Crystal record: Zr2NbSn2Se10 (P3m1)

Zr2NbSn2Se10 was built from Zr2TiSn2Se10 (P3m1; itself made from SnSe2 by substitution) by replacing Ti by Nb.

How was it computed?
We optimised the atoms and lattice with plane-wave r2SCAN+rVV10 in VASP, keeping the symmetry. We then ran the hybrid HSE06 (VASP) on the result. For comparison we relaxed it with rev-vdW-DF2 (VASP).

Computing times, on virtual CPUs of a shared Intel Xeon server
Method | k-points | One run
r2SCAN+rVV10 (VASP) | 10×10×1 | 4.2 min on 8 CPUs
rev-vdW-DF2 (VASP) | 10×10×1 | 2.3 min on 8 CPUs
v2-sregTM (VASP) | 10×10×1 | 4.6 min on 2 CPUs
HSE06 (VASP) | 10×10×1 | 81 min on 16 CPUs
One run is the wall time to compute the 15-atom cell from scratch, at fixed geometry with those k-points, plus any analysis of its bands, orbitals and charges, which differs between methods. HSE06 (VASP) takes its exact exchange from every second k-point along each axis.

HSE06 tends to make a metal's bands too wide and its moments too large, so a GGA is often nearer to measurement. The density of states is a broadened average over interpolated bands, and can be 20% or more from the value at the Fermi level itself.

Where are the atoms?
The crystal is trigonal (P3m1). Its primitive cell in extended XYZ format, in Å:
15
Lattice="3.2494 0 -1.876 -3.2494 0 -1.876 0 31.0704 0" pbc="T T T"
Nb 0 6.236 0
Se 1.083 4.701 -1.876
Se -1.083 1.724 -1.876
Se 1.083 10.77 -1.876
Se -1.083 7.771 -1.876
Se 1.083 16.989 -1.876
Se -1.083 13.945 -1.876
Se 1.083 23.247 -1.876
Se -1.083 20.165 -1.876
Se 1.083 29.586 -1.876
Se -1.083 26.453 -1.876
Zr 0 12.359 0
Zr 0 18.577 0
Sn 0 0.119 0
Sn 0 24.849 0

What does the calculation predict?
Property | r2SCAN+rVV10 | HSE06 | rev-vdW-DF2
Formation energy (eV/atom) | −0.973 | n/a | −0.824
Volume per atom (Å³) | 25.25 | n/a | 24.91
Density of states within 0.4 eV of E_F (states/eV per atom) | 0.20 | 0.14 | 0.25

It has no band gap in r2SCAN+rVV10. It has none in HSE06 either.